Relaxed structures: PbTe

In PbTe, every Pb atom was replaced by Ge or Cd. Each began in the structure of PbTe, and the atoms and the lattice relaxed within its symmetry.

PbTe (Pm-3m), unstable to distortion according to a learned potential, relaxed in PBEsol (GPAW):
{"group": "Pm-3m", "cell": {"a": 3.898}, "sites": [["Pb", "1a", 0, 0, 0], ["Te", "1b", 0.5, 0.5, 0.5]]}

PbTe (Pm-3m), unstable to distortion according to a learned potential, relaxed in TPSS (VASP):
{"group": "Pm-3m", "cell": {"a": 3.967}, "sites": [["Pb", "1a", 0, 0, 0], ["Te", "1b", 0.5, 0.5, 0.5]]}

PbTe (Pm-3m), unstable to distortion according to a learned potential, relaxed in OFR2 (VASP):
{"group": "Pm-3m", "cell": {"a": 3.927}, "sites": [["Pb", "1a", 0, 0, 0], ["Te", "1b", 0.5, 0.5, 0.5]]}

GeTe (Pm-3m), unstable to distortion according to a learned potential, relaxed in r2SCAN (VASP):
{"group": "Pm-3m", "cell": {"a": 3.664}, "sites": [["Ge", "1a", 0, 0, 0], ["Te", "1b", 0.5, 0.5, 0.5]]}

GeTe (Pm-3m), unstable to distortion according to a learned potential, relaxed in PBEsol (GPAW):
{"group": "Pm-3m", "cell": {"a": 3.594}, "sites": [["Ge", "1a", 0, 0, 0], ["Te", "1b", 0.5, 0.5, 0.5]]}

GeTe (Pm-3m), unstable to distortion according to a learned potential, relaxed in OFR2 (VASP):
{"group": "Pm-3m", "cell": {"a": 3.619}, "sites": [["Ge", "1a", 0, 0, 0], ["Te", "1b", 0.5, 0.5, 0.5]]}

CdTe (Pm-3m), unstable to distortion according to a learned potential, relaxed in r2SCAN (VASP):
{"group": "Pm-3m", "cell": {"a": 3.773}, "sites": [["Cd", "1a", 0, 0, 0], ["Te", "1b", 0.5, 0.5, 0.5]]}

CdTe (Pm-3m), unstable to distortion according to a learned potential, relaxed in PBEsol (GPAW):
{"group": "Pm-3m", "cell": {"a": 3.694}, "sites": [["Cd", "1a", 0, 0, 0], ["Te", "1b", 0.5, 0.5, 0.5]]}

CdTe (Pm-3m), unstable to distortion according to a learned potential, relaxed in TPSS (VASP):
{"group": "Pm-3m", "cell": {"a": 3.76}, "sites": [["Cd", "1a", 0, 0, 0], ["Te", "1b", 0.5, 0.5, 0.5]]}

CdTe (Pm-3m), unstable to distortion according to a learned potential, relaxed in OFR2 (VASP):
{"group": "Pm-3m", "cell": {"a": 3.725}, "sites": [["Cd", "1a", 0, 0, 0], ["Te", "1b", 0.5, 0.5, 0.5]]}
